Relaxed structures: Zn8S3Te5

One point defect at a time was put into Zn8S3Te5: S vacancy (site 3 of 3); Zn vacancy (site 1 of 8); Zn vacancy (site 5 of 8). The perfect cell has 32 atoms. Its lattice was held, and the atoms relaxed.

A neutral S vacancy (site 3 of 3) in Zn8S3Te5 (Pm), 32-atom cell, relaxed in r2SCAN:
31
Lattice="0 -8.2678 0 9.8463 0 -0.0106 -0.4875 -4.1339 9.8436" pbc="T T T"
Zn 3.88 -6.201 0.705
Zn 3.961 -2.067 0.739
Zn 8.71 -6.201 1.267
S 9.706 -8.307 1.384
S 9.706 -4.095 1.384
Zn 8.294 -2.067 1.809
Te 3.89 -8.24 2.313
Te 3.89 -4.162 2.313
Zn 1.433 -8.205 3.197
Zn 1.433 -4.197 3.197
S 7.083 -2.067 3.881
Zn 5.86 -8.216 4.211
Zn 5.86 -4.186 4.211
Te 0.824 -6.201 4.702
Te 1.152 -2.067 4.673
Zn 7.787 -6.201 5.148
Zn 8.601 -10.335 5.678
Te 4.356 -8.247 6.43
Te 4.356 -4.155 6.43
Zn 2.789 -10.335 6.739
Zn 2.676 -6.201 6.658
Te 8.494 -8.16 7.091
Te 8.494 -4.242 7.091
Zn 6.218 -8.278 8.273
Zn 6.218 -4.124 8.273
S 1.723 -10.335 8.883
S 1.796 -6.201 8.897
Zn 0.472 -8.208 9.078
Zn 0.472 -4.194 9.078
Te 5.974 -10.335 9.82
Te 5.966 -6.201 9.789

A neutral S vacancy (site 3 of 3) in Zn8S3Te5 (Pm), 32-atom cell, relaxed in PBEsol:
31
Lattice="0 -8.2056 0 9.7695 0 -0.0104 -0.4836 -4.1028 9.7673" pbc="T T T"
Zn 3.84 -6.154 0.693
Zn 3.927 -2.051 0.739
Zn 8.63 -6.154 1.278
S 9.633 -8.248 1.378
S 9.633 -4.061 1.378
Zn 8.245 -2.051 1.801
Te 3.872 -8.174 2.304
Te 3.872 -4.135 2.304
Zn 1.428 -8.136 3.175
Zn 1.428 -4.173 3.175
S 7.027 -2.051 3.85
Zn 5.838 -8.143 4.179
Zn 5.838 -4.166 4.179
Te 1.144 -2.051 4.636
Te 0.789 -6.154 4.678
Zn 7.706 -6.154 5.086
Zn 8.531 -10.257 5.636
Te 4.323 -8.179 6.373
Te 4.323 -4.129 6.373
Zn 2.646 -6.154 6.609
Zn 2.77 -10.257 6.685
Te 8.43 -8.079 7.018
Te 8.43 -4.229 7.018
Zn 6.17 -8.212 8.207
Zn 6.17 -4.096 8.207
S 1.698 -10.257 8.807
S 1.78 -6.154 8.831
Zn 0.464 -8.147 9.009
Zn 0.464 -4.162 9.009
Te 5.919 -10.257 9.741
Te 5.921 -6.154 9.722

A neutral Zn vacancy (site 1 of 8) in Zn8S3Te5 (Pm), 32-atom cell, relaxed in r2SCAN:
31
Lattice="0 -8.2678 0 9.8463 0 -0.0106 -0.4875 -4.1339 9.8436" pbc="T T T"
Te 6.567 -6.201 0.119
Zn 3.993 -6.201 0.54
Zn 3.931 -2.067 0.623
S 9.641 -8.354 1.358
S 9.641 -4.048 1.358
Zn 8.478 -2.067 1.71
Te 3.812 -8.252 2.203
Te 3.812 -4.15 2.203
Zn 1.307 -8.28 3.041
Zn 1.307 -4.122 3.041
S 7.043 -2.067 3.78
S 6.914 -6.201 3.933
Zn 5.79 -8.241 4.026
Zn 5.79 -4.16 4.026
Te 1.083 -6.201 4.672
Te 1.149 -2.067 4.702
Zn 8.522 -10.335 5.558
Zn 8.436 -6.201 5.594
Te 4.377 -8.3 6.353
Te 4.377 -4.102 6.353
Zn 2.809 -6.201 6.684
Zn 2.762 -10.335 6.798
Te 8.521 -8.281 7.206
Te 8.521 -4.121 7.206
Zn 6.12 -8.374 8.274
Zn 6.12 -4.028 8.274
S 1.795 -6.201 8.813
S 1.718 -10.335 8.891
Zn 0.487 -8.212 9.232
Zn 0.487 -4.19 9.232
Te 5.969 -6.201 9.738

A neutral Zn vacancy (site 1 of 8) in Zn8S3Te5 (Pm), 32-atom cell, relaxed in PBEsol:
31
Lattice="0 -8.2056 0 9.7695 0 -0.0104 -0.4836 -4.1028 9.7673" pbc="T T T"
Te 6.543 -6.154 0.162
Zn 3.972 -6.154 0.526
Zn 3.901 -2.051 0.62
S 9.54 -8.267 1.343
S 9.54 -4.041 1.343
Zn 8.415 -2.051 1.7
Te 3.781 -8.185 2.188
Te 3.781 -4.123 2.188
Zn 1.29 -8.212 3.013
Zn 1.29 -4.096 3.013
S 6.984 -2.051 3.738
S 6.874 -6.154 3.863
Zn 5.746 -8.18 3.996
Zn 5.746 -4.128 3.996
Te 1.073 -6.154 4.645
Te 1.14 -2.051 4.66
Zn 8.45 -10.257 5.512
Zn 8.358 -6.154 5.548
Te 4.35 -8.241 6.302
Te 4.35 -4.068 6.302
Zn 2.794 -6.154 6.635
Zn 2.738 -10.257 6.742
Te 8.457 -8.218 7.151
Te 8.457 -4.09 7.151
Zn 6.074 -8.325 8.222
Zn 6.074 -3.984 8.222
S 1.777 -6.154 8.746
S 1.702 -10.257 8.821
Zn 0.486 -8.15 9.161
Zn 0.486 -4.159 9.161
Te 5.926 -6.154 9.666

A neutral Zn vacancy (site 5 of 8) in Zn8S3Te5 (Pm), 32-atom cell, relaxed in r2SCAN:
31
Lattice="0 -8.2678 0 9.8463 0 -0.0106 -0.4875 -4.1339 9.8436" pbc="T T T"
Zn 3.913 -6.201 0.605
Zn 3.834 -2.067 0.635
S 9.55 -8.251 1.428
S 9.55 -4.151 1.428
Zn 8.29 -6.201 1.783
Zn 8.308 -2.067 1.764
Te 3.808 -8.255 2.229
Te 3.808 -4.146 2.229
Zn 1.309 -8.177 3.126
Zn 1.309 -4.224 3.126
S 7.036 -6.201 3.815
S 7.06 -2.067 3.816
Zn 5.763 -8.287 4.083
Zn 5.763 -4.115 4.083
Te 1.178 -2.067 4.662
Te 1.289 -6.201 4.799
Zn 8.649 -6.201 5.494
Zn 8.587 -10.335 5.582
Te 4.359 -8.151 6.318
Te 4.359 -4.251 6.318
Zn 2.883 -10.335 6.744
Te 8.562 -8.247 7.171
Te 8.562 -4.155 7.171
Zn 6.15 -8.253 8.143
Zn 6.15 -4.148 8.143
S 1.727 -10.335 8.862
S 1.668 -6.201 8.965
Zn 0.497 -8.203 9.223
Zn 0.497 -4.199 9.223
Te 5.951 -10.335 9.7
Te 5.922 -6.201 9.746

A neutral Zn vacancy (site 5 of 8) in Zn8S3Te5 (Pm), 32-atom cell, relaxed in PBEsol:
31
Lattice="0 -8.2056 0 9.7695 0 -0.0104 -0.4836 -4.1028 9.7673" pbc="T T T"
Zn 3.877 -6.154 0.597
Zn 3.797 -2.051 0.624
S 9.478 -8.188 1.418
S 9.478 -4.12 1.418
Zn 8.226 -6.154 1.761
Zn 8.251 -2.051 1.762
Te 3.781 -8.194 2.214
Te 3.781 -4.114 2.214
Zn 1.3 -8.105 3.113
Zn 1.3 -4.203 3.113
S 6.98 -6.154 3.779
S 6.996 -2.051 3.793
Zn 5.719 -8.221 4.059
Zn 5.719 -4.087 4.059
Te 1.176 -2.051 4.632
Te 1.312 -6.154 4.803
Zn 8.588 -6.154 5.443
Zn 8.52 -10.257 5.543
Te 4.295 -8.046 6.263
Te 4.295 -4.263 6.263
Zn 2.88 -10.257 6.691
Te 8.497 -8.18 7.119
Te 8.497 -4.128 7.119
Zn 6.092 -8.183 8.067
Zn 6.092 -4.125 8.067
S 1.707 -10.257 8.786
S 1.67 -6.154 8.852
Zn 0.499 -8.141 9.153
Zn 0.499 -4.167 9.153
Te 5.901 -10.257 9.615
Te 5.876 -6.154 9.682
